Relaxed structures: PbBi

In PbBi, every Bi atom was replaced by As or Sb. Each began in the structure of PbBi, and the atoms and the lattice relaxed within its symmetry.

PbBi (Fm-3m), relaxed in PBE (VASP):
{"group": "Fm-3m", "cell": {"a": 6.535}, "sites": [["Bi", "4a", 0, 0, 0], ["Pb", "4b", 0, 0, 0.5]]}

PbSb (Fm-3m), unstable to distortion according to a learned potential, relaxed in PBE (VASP):
{"group": "Fm-3m", "cell": {"a": 6.38}, "sites": [["Pb", "4a", 0, 0, 0], ["Sb", "4b", 0, 0, 0.5]]}

PbSb (Fm-3m), held on the lattice of PbBi, relaxed in PBE (VASP):
{"group": "Fm-3m", "cell": {"a": 6.535}, "sites": [["Pb", "4a", 0, 0, 0], ["Sb", "4b", 0, 0, 0.5]]}
